Relaxed structures: MnPt3

In MnPt3, one Mn atom in 8 was replaced by Ag, In or Au. All runs used one cell of 32 atoms, in which the atoms and the lattice relaxed.

Ag substituting for Mn in MnPt3 (Pm-3m), 1 in 8, spin-polarized, relaxed in PBE (VASP):
{"group": "Pm-3m", "cell": {"a": 7.867}, "sites": [["Ag", "1a", 0, 0, 0], ["Mn", "1b", 0.5, 0.5, 0.5], ["Mn", "3c", 0, 0.5, 0.5], ["Mn", "3d", 0, 0, 0.5], ["Pt", "12i", 0, 0.2536, 0.2536], ["Pt", "12j", 0.2507, 0.2507, 0.5]]}

In substituting for Mn in MnPt3 (Pm-3m), 1 in 8, spin-polarized, relaxed in PBE (VASP):
{"group": "Pm-3m", "cell": {"a": 7.884}, "sites": [["In", "1a", 0, 0, 0], ["Mn", "1b", 0.5, 0.5, 0.5], ["Mn", "3c", 0, 0.5, 0.5], ["Mn", "3d", 0, 0, 0.5], ["Pt", "12i", 0, 0.2542, 0.2542], ["Pt", "12j", 0.251, 0.251, 0.5]]}

Au substituting for Mn in MnPt3 (Pm-3m), 1 in 8, spin-polarized, relaxed in PBE (VASP):
{"group": "Pm-3m", "cell": {"a": 7.872}, "sites": [["Au", "1a", 0, 0, 0], ["Mn", "1b", 0.5, 0.5, 0.5], ["Mn", "3c", 0, 0.5, 0.5], ["Mn", "3d", 0, 0, 0.5], ["Pt", "12i", 0, 0.2542, 0.2542], ["Pt", "12j", 0.2509, 0.2509, 0.5]]}
